Relaxed structures: NbRu3

The amount of Ge in NbRu3 was varied, by putting it in place of one Nb atom in cells of 32 and 16 atoms. In each cell the atoms and the lattice relaxed.

NbRu3 (Pm-3m), relaxed in optB86b-vdW (VASP):
{"group": "Pm-3m", "cell": {"a": 3.872}, "sites": [["Nb", "1a", 0, 0, 0], ["Ru", "3c", 0, 0.5, 0.5]]}

Ge substituting for Nb in NbRu3 (Pm-3m), 12.5% Ge, relaxed in r2SCAN (our DFT code):
{"group": "Pm-3m", "cell": {"a": 7.727}, "sites": [["Ge", "1a", 0, 0, 0], ["Nb", "1b", 0.5, 0.5, 0.5], ["Nb", "3c", 0, 0.5, 0.5], ["Nb", "3d", 0, 0, 0.5], ["Ru", "12i", 0, 0.2467, 0.2467], ["Ru", "12j", 0.2502, 0.2502, 0.5]]}

Ge substituting for Nb in NbRu3 (Pm-3m), 12.5% Ge, relaxed in PBEsol (our DFT code):
{"group": "Pm-3m", "cell": {"a": 7.688}, "sites": [["Ge", "1a", 0, 0, 0], ["Nb", "1b", 0.5, 0.5, 0.5], ["Nb", "3c", 0, 0.5, 0.5], ["Nb", "3d", 0, 0, 0.5], ["Ru", "12i", 0, 0.2472, 0.2472], ["Ru", "12j", 0.25, 0.25, 0.5]]}

Ge substituting for Nb in NbRu3 (Pm-3m), 12.5% Ge, relaxed in r2SCAN+rVV10 (our DFT code):
{"group": "Pm-3m", "cell": {"a": 7.707}, "sites": [["Ge", "1a", 0, 0, 0], ["Nb", "1b", 0.5, 0.5, 0.5], ["Nb", "3c", 0, 0.5, 0.5], ["Nb", "3d", 0, 0, 0.5], ["Ru", "12i", 0, 0.2467, 0.2467], ["Ru", "12j", 0.2501, 0.2501, 0.5]]}

Ge substituting for Nb in NbRu3 (Pm-3m), 12.5% Ge, relaxed in HSE06 (our DFT code):
{"group": "Pm-3m", "cell": {"a": 7.68}, "sites": [["Ge", "1a", 0, 0, 0], ["Nb", "1b", 0.5, 0.5, 0.5], ["Nb", "3c", 0, 0.5, 0.5], ["Nb", "3d", 0, 0, 0.5], ["Ru", "12i", 0, 0.2465, 0.2465], ["Ru", "12j", 0.2503, 0.2503, 0.5]]}

Ge substituting for Nb in NbRu3 (Pm-3m), 12.5% Ge, relaxed in HISS (our DFT code):
{"group": "Pm-3m", "cell": {"a": 7.654}, "sites": [["Ge", "1a", 0, 0, 0], ["Nb", "1b", 0.5, 0.5, 0.5], ["Nb", "3c", 0, 0.5, 0.5], ["Nb", "3d", 0, 0, 0.5], ["Ru", "12i", 0, 0.2458, 0.2458], ["Ru", "12j", 0.2501, 0.2501, 0.5]]}

Ge substituting for Nb in NbRu3 (Pm-3m), 25% Ge, relaxed in r2SCAN (our DFT code):
{"group": "Im-3m", "cell": {"a": 7.713}, "sites": [["Ge", "2a", 0, 0, 0], ["Nb", "6b", 0, 0, 0.5], ["Ru", "24h", 0, 0.2467, 0.2467]]}

Ge substituting for Nb in NbRu3 (Pm-3m), 25% Ge, relaxed in PBEsol (our DFT code):
{"group": "Im-3m", "cell": {"a": 7.674}, "sites": [["Ge", "2a", 0, 0, 0], ["Nb", "6b", 0, 0, 0.5], ["Ru", "24h", 0, 0.2475, 0.2475]]}

Ge substituting for Nb in NbRu3 (Pm-3m), 25% Ge, relaxed in optB86b-vdW (VASP):
{"group": "Im-3m", "cell": {"a": 7.717}, "sites": [["Ge", "2a", 0, 0, 0], ["Nb", "6b", 0, 0, 0.5], ["Ru", "24h", 0, 0.2476, 0.2476]]}

Ge substituting for Nb in NbRu3 (Pm-3m), 25% Ge, relaxed in r2SCAN+rVV10 (our DFT code):
{"group": "Im-3m", "cell": {"a": 7.693}, "sites": [["Ge", "2a", 0, 0, 0], ["Nb", "6b", 0, 0, 0.5], ["Ru", "24h", 0, 0.2468, 0.2468]]}

Ge substituting for Nb in NbRu3 (Pm-3m), 25% Ge, relaxed in HSE06 (our DFT code):
{"group": "Im-3m", "cell": {"a": 7.666}, "sites": [["Ge", "2a", 0, 0, 0], ["Nb", "6b", 0, 0, 0.5], ["Ru", "24h", 0, 0.2461, 0.2461]]}

Ge substituting for Nb in NbRu3 (Pm-3m), 25% Ge, relaxed in HISS (our DFT code):
{"group": "Im-3m", "cell": {"a": 7.64}, "sites": [["Ge", "2a", 0, 0, 0], ["Nb", "6b", 0, 0, 0.5], ["Ru", "24h", 0, 0.2458, 0.2458]]}
